Computed properties of RhNiCu2 (P3m1)

RhNiCu2 was built from RhCoCu2 (P3m1; itself made from Co by substitution) by replacing Co by Ni.

Method
We optimised the atoms and lattice with plane-wave PBE in VASP, keeping the symmetry. We then ran r2SCAN (GPAW) and all-electron PBEsol (FLEUR) on the result. For comparison we relaxed it with the machine-learned potential MACE-MPA-0.

Computing times, on virtual CPUs of a shared server
Method | k-points | One run
PBE (VASP) | 15×15×4 | not given
PBEsol (FLEUR) | 15×15×4 | 18 min on 2 CPUs
r2SCAN (GPAW) | 15×15×4 | not given
MACE-MPA-0 | n/a | under 1 s on 1 CPU
One run is the wall time to compute the 4-atom cell from scratch, at fixed geometry with those k-points, plus any analysis of its bands, orbitals and charges, which differs between methods.

The density of states is a broadened average over interpolated bands, and can be 20% or more from the value at the Fermi level itself. The Fermi velocity is from interpolated bands, which at times puts it 10 to 20% too low. Bulk RhNiCu2 was computed with parallel spins. At its relaxed geometry under PBE, the lower of two antiparallel starts ends within 15 meV per magnetic atom, so the true order is left open.

Structure
The crystal is trigonal (P3m1). Its primitive cell in POSCAR format:
RhNiCu2
1.0
2.2693 1.3102 0
-2.2693 1.3102 0
0 0 8.3889
Ni Cu Rh
1 2 1
Direct
0 0 0.9961
0 0 0.5063
0.6667 0.3333 0.7534
0.3333 0.6667 0.2441

Stability
At 0 K, MACE-MPA-0 finds no imaginary vibration in a supercell of 64 atoms. In PBE it is unstable against its elements.

Properties
Property | Method and value
Formation energy (eV/atom) | PBE gives 0.053, MACE-MPA-0 gives 0.061
Spin moment per atom (μB) | PBE gives 0.28, r2SCAN gives 0.32, PBEsol gives 0.26
Volume per atom (Å³) | PBE gives 12.47, MACE-MPA-0 gives 12.50
Bulk modulus (GPa) | MACE-MPA-0 gives 167
Density of states at E_F (states/eV per atom) | PBE gives 0.92, r2SCAN gives 0.58, PBEsol gives 1.00
Mean Fermi velocity (10⁵ m/s) | PBE gives 3.2, r2SCAN gives 4.9, PBEsol gives 3.0

It has no band gap in PBE, and the states at the Fermi level are mainly Ni d and Rh d.